Relaxed structures: Bi3AsSe6

Sheets with different numbers of (100) layers were taken from layered Bi3AsSe6, stacked as in the bulk. Indices refer to the conventional cell of the ordered crystal (Cm). Each sheet stands free in vacuum, and its atoms and in-plane lattice relaxed.

A sheet of Bi3AsSe6 (Cm), 1 layer, relaxed in PBE+D3(BJ) (VASP):
10
Lattice="7.0175 0 0 0 4.0265 0 0 0 19.9044" pbc="T T F"
Se 0.946 2.013 6.463
Se 4.884 0 6.56
As 5.917 2.013 7.921
Bi 2.326 0 8.037
Se 6.949 0 9.774
Se 3.553 2.013 9.856
Bi 1.163 2.013 11.714
Bi 4.676 0 11.869
Se 2.305 0 13.395
Se 5.876 2.013 13.452

A sheet of Bi3AsSe6 (Cm), 2 layers, relaxed in PBE+D3(BJ) (VASP):
20
Lattice="7.033 0 0 0 4.0358 0 0 0 29.3102" pbc="T T F"
Se 0.942 2.018 6.445
Se 4.901 0 6.547
As 5.925 2.018 7.902
Bi 2.329 0 8.004
Se 6.976 0 9.759
Se 3.558 2.018 9.817
Bi 1.171 2.018 11.694
Bi 4.684 0 11.805
Se 2.32 0 13.389
Se 5.886 2.018 13.379
Se 6.846 0 15.92
Se 3.716 2.018 15.998
As 4.769 0 17.362
Bi 1.181 2.018 17.486
Se 5.799 2.018 19.204
Se 2.412 0 19.294
Bi 0.008 0 21.143
Bi 3.534 2.018 21.301
Se 1.15 2.018 22.816
Se 4.736 0 22.879
